Orthorhombic CuBiZrS4 from first principles

This crystal was modelled from CuBiHfS4 (Imma) by replacing Hf by Zr.

r2SCAN: meta-GGA DFT, gave the structure
HSE06: hybrid DFT, relaxed for itself
PBEsol: plane-wave DFT, relaxed for itself
PET-OMat-S: machine-learned potential, relaxed for itself

Computing times, on virtual CPUs of a shared Intel Xeon server
Method | k-points | One run
r2SCAN | 6×6×6 | 4.1 min on 2 CPUs
PBEsol | 6×6×6 | 2.8 min on 2 CPUs
DSH | 4×4×4 | 4.7 min on 4 CPUs
HSE06 | 6×6×6 | 2.5 min on 12 CPUs
PET-OMat-S | n/a | under 1 s on 1 CPU
One run is the wall time to compute the 14-atom cell from scratch, at fixed geometry with those k-points, plus any analysis of its bands, orbitals and charges, which differs between methods. One run of DSH leaves out the run for its permittivity.

Spin-orbit coupling is left out of the properties listed below, though the crystal holds Bi. The formation energy's elemental references include the S8 molecule.

Orthorhombic, Imma (No. 74), with a = 7.524 Å, b = 7.606 Å, c = 10.916 Å
S 8h (0, 0.011, 0.2551), 8i (0.267, 1/4, 0.0154)
Cu 4e (0, 1/4, 0.6227)
Zr 4c (1/4, 1/4, 1/4)
Bi 4a (0, 0, 0)

Zr has 6 S at 2.56 to 2.61 Å; Cu has 4 S at 2.31 to 2.39 Å; Bi has 6 S at 2.77 to 2.79 Å.

At 0 K, r2SCAN finds no imaginary vibration at the zone centre.

Property | r2SCAN | HSE06 | PBEsol | PET-OMat-S
Band gap (eV) | 0.43 | 0.99 | 0.11 | n/a
Formation energy (eV/atom) | −0.990 | −0.948 | −0.868 | −0.824
Volume per atom (Å³) | 22.31 | 22.56 | 21.56 | 22.62
Bulk modulus (GPa) | n/a | n/a | 77 | 64
Harmonic-mean electron mass (m_e) | 0.349 | 0.405 | n/a | n/a
Harmonic-mean hole mass (m_e) | 0.43 | 0.33 | n/a | n/a
Shear modulus (GPa) | n/a | n/a | 31 | 30

In r2SCAN the gap is indirect; the valence edge is mainly S p and Cu d; the conduction edge is mainly Zr d. r2SCAN+rVV10 in a DFT program has no result, as its electronic state failed the program's own checks.